Relaxed structures from a DFT study of Mg on Ti's site in TiO2 (P42/mnm)

They can include metastable forms and reference structures, such as a clean host or a free molecule. Learned potentials proposed many of the starting structures, and made any amorphous part.

A periodic cell (MgO52Ti25, charge -2), relaxed in r2SCAN:
78
Lattice="9.1927 0 -2.9531 0 4.5963 -8.8593 4.5963 9.1927 0" pbc="T T T"
Ti 11.518 11.501 -10.365
Ti 6.943 6.843 -10.341
O 10.09 8.29 -10.329
O 8.295 10.084 -10.342
O 10.092 12.891 -10.326
O 8.26 5.526 -10.236
Mg 0.001 4.597 -8.859
Ti 4.596 4.605 -8.852
Ti 9.197 4.595 -8.896
O 1.443 6.033 -8.857
O 10.594 5.998 -8.851
O 3.215 7.812 -8.856
Ti 4.613 9.176 -8.86
Ti 9.18 9.22 -8.862
O 5.992 10.604 -8.857
O 10.577 10.59 -8.855
O 7.789 12.399 -8.858
O 12.383 12.39 -8.856
O 5.97 6.01 -8.844
O 7.783 7.811 -8.847
O 5.492 3.702 -7.391
O 3.693 5.494 -7.372
O 8.289 5.505 -7.365
Ti 2.277 6.881 -7.398
Ti 6.909 6.896 -7.386
O 5.501 8.299 -7.383
O 10.094 8.292 -7.382
O 3.702 10.099 -7.38
O 8.293 10.087 -7.378
O 12.886 10.101 -7.403
Ti 6.852 11.534 -7.368
Ti 11.496 11.48 -7.398
O 0.931 3.663 -7.282
O 3.226 3.186 -5.893
O 7.781 3.214 -5.924
Ti 4.609 4.587 -5.891
Ti 9.199 4.604 -5.921
O 5.996 5.994 -5.907
O 10.587 5.99 -5.913
O 3.207 7.8 -5.899
O 7.798 7.795 -5.904
Ti 4.59 9.187 -5.89
Ti 9.19 9.204 -5.92
O 6.012 10.576 -5.887
O 10.568 10.603 -5.919
O 12.862 10.125 -4.531
Ti 2.302 2.305 -4.416
Ti 6.944 2.256 -4.444
O 0.906 3.689 -4.41
O 5.5 3.702 -4.433
O 10.092 3.69 -4.432
O 3.699 5.497 -4.43
O 8.293 5.49 -4.428
Ti 2.304 6.895 -4.429
Ti 6.887 6.896 -4.428
Ti 11.514 6.901 -4.414
O 5.504 8.284 -4.446
O 10.1 8.295 -4.439
O 8.301 10.088 -4.42
O 1.41 1.399 -2.957
O 6.005 1.389 -2.954
O 3.216 3.199 -2.956
O 7.801 3.185 -2.955
Ti 9.181 4.606 -2.951
O 6.01 5.977 -2.965
O 10.578 5.976 -2.955
O 3.198 7.791 -2.962
O 7.823 7.779 -2.967
O 12.35 7.756 -2.956
Ti 9.195 9.18 -2.958
Ti 4.615 4.569 -2.947
Ti 4.604 9.189 -2.912
O 5.533 8.262 -1.575
O 3.701 0.898 -1.486
O 5.498 3.705 -1.47
O 3.703 5.5 -1.482
Ti 6.851 6.934 -1.47
Ti 2.277 2.29 -1.45

A periodic cell (MgO52Ti25), relaxed in r2SCAN:
78
Lattice="9.1927 0 -2.9531 0 4.5963 -8.8593 4.5963 9.1927 0" pbc="T T T"
Ti 6.949 6.891 -10.322
O 10.08 8.206 -10.343
O 8.301 10.073 -10.325
Ti 11.493 11.467 -10.302
O 10.093 12.874 -10.316
O 8.283 5.579 -10.221
Ti 9.217 4.614 -8.893
Ti 4.602 4.676 -8.88
O 3.103 7.688 -8.866
Ti 4.588 9.211 -8.886
O 5.952 10.642 -8.892
O 12.378 12.387 -8.861
O 5.977 6.014 -8.832
O 10.63 6.016 -8.839
O 7.768 7.822 -8.829
Ti 9.203 9.142 -8.802
O 10.578 10.568 -8.843
O 7.827 12.386 -8.847
O 5.499 3.735 -7.391
O 3.663 5.507 -7.384
O 8.282 5.508 -7.357
Ti 6.888 6.881 -7.357
O 5.469 8.287 -7.388
O 10.098 8.28 -7.357
O 3.673 10.052 -7.376
O 8.28 10.066 -7.399
O 12.878 10.116 -7.394
Ti 11.422 11.541 -7.391
Ti 6.837 11.601 -7.408
O 0.903 3.69 -7.309
Ti 11.449 6.837 -7.25
Ti 2.438 7.018 -7.183
O 3.228 3.199 -5.937
O 7.767 3.213 -5.924
Ti 4.58 4.587 -5.887
Ti 9.109 4.571 -5.916
O 5.977 6.009 -5.891
O 10.566 5.972 -5.877
O 7.772 7.801 -5.886
Ti 4.701 9.252 -5.92
Ti 9.144 9.265 -5.9
O 6.016 10.589 -5.925
O 10.531 10.635 -5.926
O 3.231 7.824 -5.822
O 10.109 8.293 -4.458
O 12.788 10.113 -4.53
Ti 6.898 2.248 -4.419
Ti 2.291 2.344 -4.425
O 10.067 3.618 -4.415
O 0.907 3.726 -4.423
O 5.491 3.733 -4.414
O 3.681 5.486 -4.412
O 8.268 5.464 -4.41
Ti 6.884 6.935 -4.422
O 5.496 8.312 -4.421
O 8.303 10.092 -4.416
Ti 11.464 6.893 -4.349
O 1.38 1.437 -3.071
O 3.208 3.176 -2.965
Ti 9.228 4.537 -2.975
O 7.837 7.769 -2.965
Ti 9.248 9.164 -2.96
Ti 4.494 9.274 -2.998
O 6.032 1.379 -2.945
O 7.773 3.196 -2.947
Ti 4.656 4.636 -2.944
O 10.549 5.951 -2.934
O 5.939 6.089 -2.881
O 12.331 7.705 -2.934
O 3.255 7.751 -2.905
Mg 13.561 9.179 -2.904
Ti 2.329 2.278 -1.552
O 3.804 0.934 -1.534
O 5.476 3.704 -1.462
O 3.644 5.441 -1.46
Ti 7.047 6.843 -1.453
O 5.746 8.685 -1.403
O 1.477 0.722 -0.634

A periodic cell (MgO128Ti63, charge -2), relaxed in r2SCAN:
192
Lattice="-9.1927 -9.1927 0 9.1927 -9.1927 0 0 -9.1927 11.8124" pbc="T T T"
O -1.392 -15.192 -0.001
Ti -0.004 -13.794 0
O -3.194 -12.388 -0.001
O 1.398 -12.394 0
O -5.998 -10.586 -0.001
O -1.397 -10.591 -0.001
O 3.2 -10.592 0
Ti -4.603 -9.196 -0.001
Ti 0 -9.194 -0.001
Ti 4.603 -9.193 -0.001
O -7.756 -7.758 0
O -3.2 -7.796 -0.001
O 1.397 -7.797 -0.001
O 5.998 -7.802 0
O -5.983 -5.983 0
O -1.398 -5.994 -0.001
O 3.194 -6 0
Ti -4.596 -4.598 0
Ti 0.003 -4.595 -0.001
Ti 4.597 -4.598 0
O -3.21 -3.212 -0.001
O 1.392 -3.196 0
O -1.436 -1.438 -0.001
Mg 0 -0.001 0
Ti 6.917 -11.473 1.447
Ti -2.254 -16.134 1.474
Ti 2.278 -16.107 1.451
O -3.699 -14.688 1.478
O 0.896 -14.686 1.481
O -5.493 -12.893 1.478
O -0.9 -12.888 1.473
O 3.694 -12.888 1.478
Ti -2.301 -11.493 1.478
Ti 2.299 -11.493 1.478
Ti -6.937 -11.449 1.478
O -3.695 -10.093 1.473
O 0.9 -10.094 1.476
O 5.492 -10.091 1.481
O -5.492 -8.297 1.481
O -0.9 -8.294 1.476
O 3.695 -8.295 1.473
Ti -2.3 -6.895 1.476
Ti 2.301 -6.895 1.479
O -3.694 -5.5 1.478
O 0.9 -5.5 1.473
O -0.896 -3.702 1.481
O -0.932 -17.455 1.565
O -8.261 -10.126 1.565
Ti 0.001 -18.388 2.902
Ti -4.595 -13.791 2.92
O -3.219 -16.977 2.966
O 1.405 -16.982 2.96
O -1.409 -15.168 2.966
O 3.203 -15.183 2.959
Ti -0.007 -13.795 2.954
Ti 4.597 -13.79 2.96
O -7.783 -12.413 2.966
O -3.194 -12.388 2.956
O 1.396 -12.391 2.952
O 5.989 -12.397 2.958
O -5.974 -10.603 2.966
O -1.398 -10.591 2.952
O 3.197 -10.591 2.952
O 7.788 -10.599 2.96
Ti -4.6 -9.2 2.953
Ti 0 -9.194 2.968
Ti 4.602 -9.188 2.953
O -3.198 -7.798 2.951
O 1.398 -7.796 2.952
O -1.396 -5.997 2.951
O 3.194 -6 2.956
Ti 0.007 -4.594 2.954
O 0.906 -19.293 4.445
O -0.906 -17.481 4.445
O 3.698 -17.489 4.429
Ti -2.297 -16.089 4.427
Ti 2.306 -16.08 4.412
O -3.697 -14.689 4.434
O 0.897 -14.689 4.429
O 5.498 -14.692 4.432
O -5.495 -12.891 4.434
O -0.896 -12.884 4.432
O 3.694 -12.888 4.432
O 8.295 -12.892 4.429
Ti -6.894 -11.493 4.43
Ti -2.295 -11.488 4.44
Ti 2.298 -11.492 4.43
Ti 6.886 -11.5 4.41
O -3.69 -10.09 4.432
O 0.901 -10.095 4.428
O 5.495 -10.092 4.429
O -0.901 -8.292 4.428
O 3.69 -8.298 4.432
Ti -2.298 -6.896 4.428
Ti 2.296 -6.9 4.441
O 0.896 -5.504 4.433
O -1.4 -19.787 5.903
Ti -0.001 -18.387 5.874
O -3.204 -16.986 5.909
O 1.4 -16.987 5.903
O 5.989 -16.986 5.901
O -5.995 -15.188 5.904
O -1.4 -15.183 5.909
O 3.198 -15.189 5.907
O 7.792 -15.183 5.902
Ti -4.596 -13.79 5.887
Ti 0 -13.79 5.905
Ti 4.596 -13.79 5.924
O -7.792 -12.398 5.91
O -3.198 -12.392 5.904
O 1.4 -12.398 5.902
O 5.995 -12.393 5.907
O -5.989 -10.594 5.91
O -1.4 -10.594 5.908
O 3.204 -10.594 5.902
Ti -4.596 -9.194 5.906
Ti 0 -9.193 5.938
Ti 4.596 -9.194 5.906
O 1.4 -7.794 5.908
Ti 0 -4.598 5.906
O -0.896 -22.077 7.379
Ti -2.295 -20.681 7.37
Ti 2.298 -20.685 7.383
O -3.69 -19.282 7.379
O 0.901 -19.289 7.384
O -5.495 -17.489 7.382
O -0.901 -17.485 7.384
O 3.69 -17.491 7.379
Ti -6.887 -16.081 7.401
Ti -2.298 -16.089 7.381
Ti 2.295 -16.093 7.371
Ti 6.895 -16.089 7.382
O -8.295 -14.689 7.382
O -3.694 -14.692 7.38
O 0.896 -14.697 7.379
O 5.495 -14.69 7.378
O -5.498 -12.888 7.379
O -0.897 -12.892 7.383
O 3.697 -12.892 7.378
Ti -2.306 -11.499 7.399
Ti 2.298 -11.492 7.384
O -3.698 -10.091 7.382
O 0.906 -10.1 7.366
O -0.906 -8.288 7.366
Ti 0 -18.387 8.844
O 5.974 -16.978 8.845
O 7.783 -15.168 8.845
O 1.409 -12.413 8.845
O 3.219 -10.603 8.845
Ti -0.006 -22.986 8.857
O -3.194 -21.58 8.855
O 1.396 -21.584 8.86
O -1.398 -19.785 8.859
O 3.198 -19.783 8.86
Ti -4.602 -18.393 8.858
Ti 4.601 -18.381 8.858
O -7.788 -16.981 8.851
O -3.198 -16.99 8.859
O 1.397 -16.989 8.859
O -5.989 -15.183 8.853
O -1.396 -15.19 8.86
O 3.194 -15.193 8.856
Ti -4.597 -13.791 8.851
Ti 0.007 -13.787 8.857
Ti 4.596 -13.79 8.89
O -3.203 -12.397 8.853
O -1.405 -10.599 8.851
Ti 0.001 -9.194 8.911
O 8.261 -17.455 10.246
O 0.932 -10.125 10.246
O 0.896 -23.878 10.331
O -0.9 -22.081 10.338
O 3.694 -22.081 10.333
Ti -2.301 -20.686 10.332
Ti 2.3 -20.686 10.336
O -3.695 -19.286 10.338
O 0.9 -19.287 10.335
O 5.492 -19.283 10.331
O -5.492 -17.49 10.33
O -0.9 -17.487 10.335
O 3.695 -17.487 10.338
Ti -2.3 -16.088 10.333
Ti 2.301 -16.088 10.333
Ti 6.939 -16.131 10.333
O -3.694 -14.692 10.333
O 0.9 -14.693 10.338
O 5.493 -14.688 10.333
O -0.896 -12.895 10.33
O 3.699 -12.893 10.333
Ti 2.254 -11.45 10.337
Ti -6.916 -16.107 10.363
Ti -2.278 -11.475 10.361

A periodic cell (MgO128Ti63), relaxed in r2SCAN:
192
Lattice="-9.1927 -9.1927 0 9.1927 -9.1927 0 0 -9.1927 11.8124" pbc="T T T"
Ti -4.553 -13.801 0.045
O -3.166 -12.392 0.002
O -5.937 -10.576 0.022
O -1.366 -10.6 0
Ti 4.602 -9.197 0.001
Mg 8.981 -9.202 0.047
O -3.157 -7.794 0.001
O 1.408 -7.785 0.002
O 6.003 -7.799 0.01
O -1.372 -5.982 0.003
O 3.22 -5.992 -0.001
O -3.232 -3.24 0.002
Ti -2.25 -16.105 1.486
O 0.916 -14.764 1.463
O -3.687 -14.671 1.488
O -5.484 -12.89 1.471
O -0.867 -12.904 1.473
O 3.687 -12.934 1.473
Ti -2.273 -11.488 1.481
Ti 2.313 -11.505 1.475
Ti 6.927 -11.476 1.46
Ti -6.948 -11.401 1.475
O -3.658 -10.079 1.475
O 0.922 -10.096 1.47
O 5.507 -10.094 1.476
O -5.49 -8.284 1.467
O -0.883 -8.295 1.468
O 3.706 -8.297 1.47
Ti -2.268 -6.887 1.479
Ti 2.316 -6.888 1.476
O -3.711 -5.525 1.471
O 0.93 -5.473 1.464
O -0.883 -3.692 1.48
O -0.897 -17.402 1.587
O -8.275 -10.098 1.555
Ti 2.454 -15.981 1.66
Ti 0.03 -18.362 2.92
Ti -4.605 -13.748 2.94
O 3.215 -10.601 2.945
Ti -4.567 -9.208 2.948
Ti 0.008 -9.185 2.934
Ti 4.619 -9.187 2.95
O 1.41 -7.79 2.935
O -1.383 -5.986 2.946
O 3.216 -5.989 2.943
O -3.205 -16.97 2.97
O 1.457 -16.971 2.959
O -1.403 -15.152 2.974
O 3.241 -15.166 3.021
Ti 0.01 -13.798 2.955
Ti 4.695 -13.732 2.956
O -7.766 -12.394 2.966
O -3.176 -12.382 2.953
O 1.416 -12.406 2.952
O 6.013 -12.392 2.958
O -5.963 -10.586 2.962
O -1.371 -10.595 2.953
O 7.801 -10.585 2.952
O -3.186 -7.786 2.951
Ti 0.031 -4.581 2.953
O 3.71 -17.491 4.439
Ti -2.289 -16.078 4.433
O -3.679 -14.674 4.43
O 0.921 -14.699 4.436
O 5.508 -14.675 4.435
O -5.475 -12.871 4.437
O -0.87 -12.886 4.429
O 3.713 -12.878 4.42
O 8.309 -12.878 4.421
Ti -6.879 -11.477 4.434
Ti -2.276 -11.496 4.433
Ti 2.317 -11.491 4.426
Ti 6.931 -11.469 4.438
O -3.673 -10.09 4.429
O 0.917 -10.091 4.414
O 5.518 -10.094 4.422
O -0.887 -8.29 4.416
O 3.707 -8.299 4.422
Ti -2.289 -6.888 4.426
Ti 2.32 -6.887 4.403
O 0.912 -5.497 4.423
O 0.93 -19.269 4.453
O -0.881 -17.47 4.459
Ti 2.278 -16.136 4.535
O -1.373 -19.792 5.909
Ti -4.577 -18.378 5.898
Ti -0.005 -18.401 5.89
O -3.179 -16.977 5.908
O 1.404 -16.983 5.949
O -5.972 -15.18 5.861
O -1.369 -15.174 5.913
O 3.212 -15.187 5.919
O 7.8 -15.172 5.897
Ti -9.173 -13.786 5.9
Ti -4.568 -13.793 5.888
Ti 0.033 -13.786 5.91
Ti 4.577 -13.745 5.907
O -7.781 -12.385 5.903
O -3.17 -12.385 5.915
O 1.415 -12.379 5.907
O 6.009 -12.385 5.905
O -5.964 -10.598 5.921
O -1.377 -10.585 5.901
O 3.21 -10.583 5.906
Ti -4.581 -9.194 5.907
Ti 0.034 -9.206 5.875
O -3.194 -7.783 5.897
O 1.412 -7.797 5.87
Ti -6.872 -16.102 7.325
O -0.913 -8.271 7.35
O -0.88 -22.085 7.384
Ti -2.281 -20.701 7.392
Ti 2.314 -20.692 7.387
O -3.649 -19.286 7.356
O 0.923 -19.29 7.391
O -5.456 -17.486 7.369
O -0.876 -17.485 7.388
O 3.696 -17.491 7.379
Ti -2.26 -16.079 7.379
Ti 2.329 -16.065 7.435
Ti 6.868 -16.045 7.369
O -8.269 -14.676 7.36
O -3.677 -14.693 7.379
O 0.942 -14.654 7.406
O 5.497 -14.661 7.373
O -5.487 -12.907 7.384
O -0.877 -12.878 7.381
O 3.683 -12.886 7.393
Ti -2.266 -11.474 7.384
Ti 2.284 -11.439 7.394
O -3.66 -10.08 7.392
O 0.903 -10.071 7.365
O -7.801 -16.957 8.734
Ti -4.516 -18.383 8.843
Ti 0.021 -18.392 8.844
O -3.132 -16.991 8.847
O 5.953 -16.948 8.826
O -5.974 -15.22 8.817
O 7.787 -15.164 8.833
Ti -4.558 -13.779 8.84
O -3.196 -12.398 8.835
O 3.256 -10.58 8.838
Ti -0.09 -9.09 8.817
Ti 0.015 -23.012 8.85
O -3.179 -21.583 8.861
O 1.414 -21.602 8.864
O -1.372 -19.791 8.86
O 3.219 -19.798 8.864
Ti 4.605 -18.377 8.857
O 1.414 -16.973 8.87
O -1.368 -15.168 8.862
O 3.223 -15.184 8.877
Ti 4.631 -13.786 8.861
Ti 0.026 -13.743 8.868
O 1.365 -12.27 8.925
O -1.33 -10.616 8.884
O 8.202 -17.466 10.224
Ti -6.844 -16.105 10.227
O 0.904 -23.957 10.341
O -0.867 -22.099 10.335
O 3.689 -22.126 10.334
Ti -2.259 -20.692 10.344
Ti 2.307 -20.702 10.333
O -3.656 -19.3 10.339
O 0.926 -19.289 10.335
O 5.509 -19.284 10.324
O -0.874 -17.485 10.337
O 3.701 -17.49 10.343
O -5.362 -17.448 10.281
Ti -2.25 -16.072 10.33
Ti 6.899 -16.11 10.333
O -3.702 -14.718 10.337
O 0.938 -14.655 10.336
O 5.491 -14.671 10.33
O -0.912 -12.908 10.34
O 3.716 -12.859 10.339
Ti 2.31 -16.082 10.361
Ti -2.315 -11.507 10.355
Ti 2.449 -11.486 10.353
O 1.164 -9.687 10.413
O -7.703 -17.649 11.176
O -1.398 -24.379 11.804
Ti 0.025 -23.013 11.809
O 1.413 -21.605 11.811
O 3.222 -19.806 11.81
Ti 0.024 -18.393 11.799
Ti -4.55 -18.345 11.793
O -6.081 -15.301 11.802
Ti -4.602 -13.813 11.801
Ti 0.033 -13.757 11.81
O 1.387 -12.309 11.773
O -1.454 -10.672 11.797

A periodic cell (MgO52Ti25), relaxed in HSE06:
78
Lattice="9.1927 0 -2.9531 0 4.5963 -8.8593 4.5963 9.1927 0" pbc="T T T"
Ti 6.969 6.885 -10.32
O 10.078 8.218 -10.338
O 8.306 10.069 -10.32
Ti 11.499 11.464 -10.293
O 10.085 12.879 -10.317
O 8.279 5.57 -10.208
Ti 9.227 4.622 -8.884
Ti 4.611 4.684 -8.877
O 3.075 7.662 -8.864
Ti 4.615 9.243 -8.894
O 5.962 10.653 -8.889
O 12.367 12.379 -8.862
O 5.977 6.021 -8.83
O 10.634 6.02 -8.832
O 7.766 7.81 -8.828
Ti 9.209 9.128 -8.783
O 10.583 10.574 -8.843
O 7.817 12.38 -8.846
O 5.491 3.737 -7.386
O 3.673 5.497 -7.383
O 8.283 5.503 -7.353
Ti 6.883 6.879 -7.35
O 5.466 8.298 -7.389
O 10.095 8.283 -7.357
O 3.683 10.052 -7.38
O 8.297 10.05 -7.396
O 12.885 10.108 -7.397
Ti 6.831 11.626 -7.406
Ti 11.409 11.553 -7.394
O 0.904 3.695 -7.293
Ti 11.445 6.827 -7.234
Ti 2.444 7.024 -7.17
O 3.221 3.198 -5.935
O 7.754 3.212 -5.925
Ti 4.572 4.586 -5.88
Ti 9.082 4.568 -5.914
O 5.985 6.015 -5.891
O 10.576 5.975 -5.883
O 7.765 7.79 -5.884
Ti 4.718 9.26 -5.929
Ti 9.14 9.278 -5.895
O 6.024 10.591 -5.928
O 10.533 10.642 -5.929
O 3.228 7.818 -5.835
O 12.776 10.115 -4.556
O 10.102 8.293 -4.451
Ti 6.9 2.238 -4.415
Ti 2.278 2.348 -4.416
O 10.059 3.622 -4.413
O 0.895 3.732 -4.422
O 5.478 3.739 -4.412
O 3.692 5.483 -4.407
O 8.284 5.451 -4.41
Ti 6.877 6.949 -4.424
O 5.491 8.31 -4.433
O 8.313 10.082 -4.418
Ti 11.456 6.897 -4.345
O 1.382 1.444 -3.087
O 3.198 3.162 -2.963
Ti 9.245 4.527 -2.986
O 7.828 7.76 -2.965
Ti 9.257 9.163 -2.956
Ti 4.478 9.279 -3.015
O 6.033 1.386 -2.943
O 7.772 3.181 -2.943
Ti 4.671 4.643 -2.943
O 10.559 5.947 -2.935
O 5.957 6.08 -2.885
O 3.244 7.748 -2.906
O 12.312 7.696 -2.937
Mg 13.551 9.176 -2.911
Ti 2.337 2.276 -1.558
O 3.806 0.916 -1.53
O 5.47 3.717 -1.457
O 3.659 5.442 -1.456
Ti 7.084 6.822 -1.457
O 5.733 8.725 -1.419
O 1.458 0.728 -0.673

A periodic cell (MgO52Ti25, charge -2), relaxed in HSE06:
78
Lattice="9.1927 0 -2.9531 0 4.5963 -8.8593 4.5963 9.1927 0" pbc="T T T"
Ti 11.515 11.494 -10.367
Ti 6.952 6.834 -10.339
O 10.084 8.294 -10.329
O 8.302 10.074 -10.339
O 10.084 12.896 -10.328
O 8.265 5.523 -10.228
Mg 0.002 4.596 -8.858
Ti 4.597 4.604 -8.853
Ti 9.197 4.594 -8.897
O 10.604 6.006 -8.856
O 1.463 6.053 -8.857
O 3.214 7.812 -8.857
Ti 4.615 9.175 -8.862
Ti 9.18 9.221 -8.861
O 5.995 10.618 -8.858
O 10.582 10.591 -8.851
O 7.775 12.399 -8.859
O 12.375 12.381 -8.861
O 5.98 6.012 -8.842
O 7.777 7.8 -8.844
O 5.484 3.708 -7.392
O 3.7 5.489 -7.376
O 8.294 5.498 -7.363
Ti 2.283 6.888 -7.398
Ti 6.91 6.895 -7.385
O 5.494 8.308 -7.384
O 10.088 8.296 -7.379
O 3.708 10.094 -7.379
O 8.303 10.077 -7.378
O 12.892 10.096 -7.406
Ti 6.844 11.54 -7.365
Ti 11.494 11.48 -7.4
O 0.929 3.667 -7.272
O 3.215 3.183 -5.891
O 7.774 3.204 -5.926
Ti 4.608 4.586 -5.89
Ti 9.2 4.603 -5.924
O 6.002 6 -5.906
O 10.592 5.992 -5.917
O 3.201 7.797 -5.894
O 7.791 7.788 -5.905
Ti 4.589 9.187 -5.887
Ti 9.191 9.203 -5.922
O 6.02 10.584 -5.885
O 10.578 10.605 -5.921
O 12.865 10.121 -4.54
Ti 6.952 2.248 -4.446
Ti 2.302 2.305 -4.414
O 0.901 3.694 -4.407
O 5.49 3.711 -4.433
O 10.085 3.695 -4.431
O 3.706 5.493 -4.433
O 8.299 5.481 -4.428
Ti 2.304 6.894 -4.429
Ti 6.885 6.896 -4.429
Ti 11.509 6.895 -4.414
O 5.499 8.291 -4.448
O 10.092 8.3 -4.436
O 8.309 10.082 -4.42
O 1.419 1.408 -2.95
O 6.019 1.39 -2.953
O 3.21 3.197 -2.959
O 7.799 3.171 -2.955
O 6.016 5.988 -2.967
O 10.579 5.977 -2.955
O 12.33 7.736 -2.955
O 3.189 7.782 -2.957
O 7.813 7.777 -2.969
Ti 9.195 9.181 -2.958
Ti 4.614 4.567 -2.948
Ti 9.178 4.608 -2.949
Ti 4.602 9.191 -2.911
O 5.529 8.265 -1.584
O 3.708 0.893 -1.484
O 5.49 3.715 -1.473
O 3.709 5.496 -1.483
Ti 6.842 6.945 -1.472
Ti 2.28 2.296 -1.447

A periodic cell (MgO52Ti25), relaxed in DD-RSH-CAM:
78
Lattice="9.1927 0 -2.9531 0 4.5963 -8.8593 4.5963 9.1927 0" pbc="T T T"
Ti 6.971 6.878 -10.316
O 10.084 8.223 -10.329
O 8.315 10.061 -10.32
Ti 11.492 11.458 -10.3
O 10.08 12.885 -10.316
O 8.274 5.564 -10.204
Ti 9.224 4.629 -8.88
Ti 4.614 4.678 -8.871
O 3.054 7.638 -8.861
Ti 4.64 9.26 -8.889
O 5.974 10.65 -8.892
O 7.813 12.376 -8.852
O 12.358 12.376 -8.865
O 5.979 6.02 -8.826
O 10.639 6.025 -8.833
O 7.771 7.802 -8.824
Ti 9.209 9.132 -8.783
O 10.582 10.575 -8.84
O 5.487 3.738 -7.383
O 3.681 5.498 -7.372
O 5.468 8.306 -7.387
O 10.094 8.284 -7.357
O 8.307 10.048 -7.39
O 3.692 10.056 -7.382
O 12.889 10.111 -7.404
Ti 6.825 11.637 -7.404
Ti 11.413 11.55 -7.399
O 0.9 3.695 -7.281
O 8.282 5.502 -7.348
Ti 6.884 6.883 -7.347
Ti 11.455 6.833 -7.248
Ti 2.446 7.024 -7.173
O 3.214 3.202 -5.934
O 7.754 3.212 -5.929
Ti 4.578 4.587 -5.876
Ti 9.09 4.571 -5.913
O 5.988 6.016 -5.886
O 10.585 5.984 -5.889
O 7.76 7.792 -5.881
Ti 4.71 9.26 -5.928
Ti 9.149 9.273 -5.894
O 6.021 10.598 -5.931
O 10.536 10.644 -5.928
O 3.228 7.817 -5.842
O 12.765 10.115 -4.567
Ti 6.902 2.245 -4.42
Ti 2.277 2.346 -4.426
O 10.059 3.623 -4.418
O 0.893 3.729 -4.422
O 5.474 3.74 -4.408
O 3.695 5.484 -4.405
O 8.293 5.45 -4.412
Ti 6.867 6.953 -4.421
O 5.487 8.319 -4.434
O 10.099 8.294 -4.441
O 8.318 10.079 -4.42
Ti 11.451 6.889 -4.346
O 1.383 1.449 -3.089
O 3.19 3.156 -2.969
Ti 9.248 4.522 -2.99
O 7.828 7.758 -2.961
Ti 9.256 9.175 -2.955
Ti 4.478 9.29 -3.008
O 6.032 1.39 -2.945
O 7.776 3.174 -2.941
Ti 4.664 4.638 -2.937
O 10.558 5.942 -2.937
O 5.97 6.069 -2.886
O 12.297 7.687 -2.935
O 3.231 7.754 -2.906
Mg 13.542 9.169 -2.912
Ti 2.343 2.265 -1.564
O 3.799 0.909 -1.525
O 5.472 3.724 -1.456
O 3.671 5.443 -1.453
Ti 7.104 6.812 -1.464
O 5.714 8.73 -1.428
O 1.437 0.729 -0.688

A periodic cell (MgO52Ti25, charge -2), relaxed in DD-RSH-CAM:
78
Lattice="9.1927 0 -2.9531 0 4.5963 -8.8593 4.5963 9.1927 0" pbc="T T T"
Ti 11.509 11.489 -10.367
Ti 6.952 6.833 -10.337
O 10.081 8.296 -10.329
O 8.305 10.069 -10.337
O 10.08 12.898 -10.329
O 8.266 5.522 -10.221
Mg 0.002 4.596 -8.858
Ti 4.596 4.603 -8.853
Ti 9.197 4.595 -8.896
O 10.609 6.011 -8.858
O 1.474 6.065 -8.856
O 3.216 7.814 -8.856
Ti 4.616 9.179 -8.863
Ti 9.18 9.219 -8.861
O 5.996 10.625 -8.858
O 7.769 12.399 -8.858
O 12.37 12.376 -8.865
O 5.985 6.012 -8.842
O 7.775 7.795 -8.843
O 10.584 10.591 -8.85
O 5.481 3.71 -7.391
O 3.705 5.487 -7.376
O 8.295 5.496 -7.361
Ti 2.288 6.892 -7.398
Ti 6.909 6.894 -7.384
O 5.492 8.311 -7.385
O 10.085 8.298 -7.378
O 3.711 10.09 -7.379
O 8.307 10.074 -7.378
O 12.894 10.094 -7.408
Ti 6.843 11.542 -7.364
Ti 11.494 11.479 -7.401
O 0.929 3.668 -7.265
O 3.211 3.183 -5.89
O 7.772 3.199 -5.927
Ti 4.608 4.586 -5.89
Ti 9.199 4.603 -5.924
O 6.004 6.003 -5.905
O 10.593 5.993 -5.919
O 3.2 7.796 -5.891
O 7.788 7.786 -5.906
Ti 4.591 9.187 -5.887
Ti 9.191 9.204 -5.921
O 6.021 10.59 -5.884
O 10.582 10.605 -5.922
O 12.865 10.12 -4.546
Ti 6.952 2.246 -4.447
Ti 2.302 2.306 -4.413
O 0.898 3.696 -4.405
O 5.486 3.715 -4.433
O 10.082 3.699 -4.432
O 3.708 5.491 -4.433
O 8.301 5.477 -4.428
Ti 2.303 6.894 -4.429
Ti 6.886 6.897 -4.43
Ti 11.504 6.891 -4.415
O 5.498 8.293 -4.45
O 10.087 8.302 -4.436
O 8.312 10.08 -4.42
O 6.025 1.389 -2.953
O 3.209 3.197 -2.961
O 7.799 3.164 -2.955
O 6.018 5.993 -2.968
O 10.577 5.975 -2.956
O 12.319 7.724 -2.955
O 3.185 7.778 -2.954
O 7.809 7.777 -2.97
Ti 9.195 9.183 -2.957
O 1.423 1.413 -2.947
Ti 4.614 4.569 -2.949
Ti 9.177 4.605 -2.948
Ti 4.602 9.191 -2.912
O 5.528 8.266 -1.591
O 3.713 0.89 -1.483
O 5.487 3.72 -1.474
O 3.711 5.493 -1.483
Ti 6.842 6.947 -1.474
Ti 2.286 2.301 -1.447
